Orthorhombic BaAg2Pd from first principles

This crystal was modelled from BaMg2Pd (Cmcm) by replacing Mg by Ag.

Method
VASP relaxed the cell in r2SCAN, with PBE PAW potentials (Pd, Ag, Ba_sv_GW), a 520 eV cutoff, Gaussian smearing of 0.1 eV. A copy was also relaxed with PBEsol (VASP) and the machine-learned potential PET-OMat-S.

Computing times, on virtual CPUs of a shared AMD EPYC server
Method | k-points | One run
r2SCAN (VASP) | 9×9×5 | not given
r2SCAN (GPAW) | 9×9×5 | 14 min on 8 CPUs
PBEsol (VASP) | 9×9×5 | not given
PET-OMat-S | n/a | under 1 s on 1 CPU
One run is the wall time to compute the 8-atom cell from scratch, at fixed geometry with those k-points, plus any analysis of its bands, orbitals and charges, which differs between methods.

The density of states is a broadened average over interpolated bands, and can be 20% or more from the value at the Fermi level itself.

Structure
The crystal is orthorhombic (Cmcm). Its primitive cell in POSCAR format:
BaAg2Pd
1.0
2.2621 -5.5205 0
2.2621 5.5205 0
0 0 7.986
Ag Pd Ba
4 2 2
Direct
0.6727 0.3273 0.0632
0.3273 0.6727 0.9368
0.3273 0.6727 0.5632
0.6727 0.3273 0.4368
0.224 0.776 0.25
0.776 0.224 0.75
0.9453 0.0547 0.25
0.0547 0.9453 0.75

Properties
Method | Formation energy (eV/atom) | Volume per atom (Å³) | Bulk modulus (GPa) | Density of states at E_F (states/eV per atom)
r2SCAN | −0.316 | 24.93 | n/a | 0.35
PBEsol | −0.264 | 23.79 | n/a | 0.38
PET-OMat-S | −0.298 | 25.72 | 33 | n/a

It has no band gap in r2SCAN.

Stability
At 0 K, PET-OMat-S finds no imaginary vibration in a supercell of 64 atoms.